Relaxed structures: HfTaSe2Te2

Sheets with different numbers of (001) layers were taken from layered HfTaSe2Te2, stacked as in the bulk. Indices refer to the conventional cell of the ordered crystal (P2/m). Each sheet stands free in vacuum, and its atoms and in-plane lattice relaxed.

A sheet of HfTaSe2Te2 (P2/m), 1 layer, relaxed in r2SCAN+D3(BJ):
6
Lattice="6.4578 0 0 0 3.7034 0 0 0 16.7423" pbc="T T F"
Te 5.425 1.852 6.532
Se 2.109 0 6.83
Ta 0 0 8.371
Hf 3.229 1.852 8.371
Se 4.349 0 9.912
Te 1.033 1.852 10.21

A sheet of HfTaSe2Te2 (P2/m), 1 layer, relaxed in rVV10:
6
Lattice="6.5215 0 0 0 3.7432 0 0 0 16.7423" pbc="T T F"
Te 5.476 1.872 6.499
Se 2.132 0 6.798
Ta 0 0 8.371
Hf 3.261 1.872 8.371
Se 4.39 0 9.944
Te 1.045 1.872 10.243

A sheet of HfTaSe2Te2 (P2/m), 2 layers, relaxed in r2SCAN+D3(BJ):
12
Lattice="6.4409 0 0 0 3.7003 0 0 0 23.3776" pbc="T T F"
Te 5.433 1.85 6.551
Se 2.12 0 6.841
Ta 0.012 0 8.404
Hf 3.233 1.85 8.378
Se 4.349 0 9.931
Te 1.055 1.85 10.228
Te 5.039 1.85 13.149
Se 1.745 0 13.446
Ta 6.082 0 14.974
Hf 2.861 1.85 14.999
Se 3.974 0 16.536
Te 0.661 1.85 16.827

A sheet of HfTaSe2Te2 (P2/m), 2 layers, relaxed in rVV10:
12
Lattice="6.5116 0 0 0 3.7437 0 0 0 23.3776" pbc="T T F"
Te 5.477 1.872 6.506
Se 2.126 0 6.795
Ta 6.504 0 8.396
Hf 3.251 1.872 8.359
Se 4.374 0 9.949
Te 1.054 1.872 10.249
Te 5.107 1.872 13.128
Se 1.787 0 13.429
Ta 6.169 0 14.982
Hf 2.91 1.872 15.019
Se 4.035 0 16.583
Te 0.684 1.872 16.872

A sheet of HfTaSe2Te2 (P2/m), 3 layers, relaxed in r2SCAN+D3(BJ):
18
Lattice="6.4374 0 0 0 3.6994 0 0 0 30.0129" pbc="T T F"
Te 5.421 1.85 6.568
Se 2.109 0 6.859
Ta 0.003 0 8.423
Hf 3.223 1.85 8.396
Se 4.337 0 9.95
Te 1.046 1.85 10.247
Te 5.058 1.85 13.171
Se 1.76 0 13.46
Ta 6.091 0 15.006
Hf 2.872 1.85 15.006
Se 3.984 0 16.553
Te 0.686 1.85 16.842
Te 4.698 1.85 19.766
Se 1.407 0 20.063
Ta 5.741 0 21.59
Hf 2.521 1.85 21.617
Se 3.635 0 23.154
Te 0.323 1.85 23.445

A sheet of HfTaSe2Te2 (P2/m), 3 layers, relaxed in rVV10:
18
Lattice="6.5084 0 0 0 3.7445 0 0 0 30.0129" pbc="T T F"
Te 5.446 1.872 6.502
Se 2.097 0 6.791
Ta 6.472 0 8.393
Hf 3.222 1.872 8.355
Se 4.344 0 9.947
Te 1.026 1.872 10.246
Te 5.11 1.872 13.136
Se 1.783 0 13.426
Ta 6.158 0 15.006
Hf 2.904 1.872 15.006
Se 4.025 0 16.587
Te 0.697 1.872 16.877
Te 4.781 1.872 19.767
Se 1.464 0 20.066
Ta 5.843 0 21.62
Hf 2.585 1.872 21.658
Se 3.711 0 23.222
Te 0.361 1.872 23.511
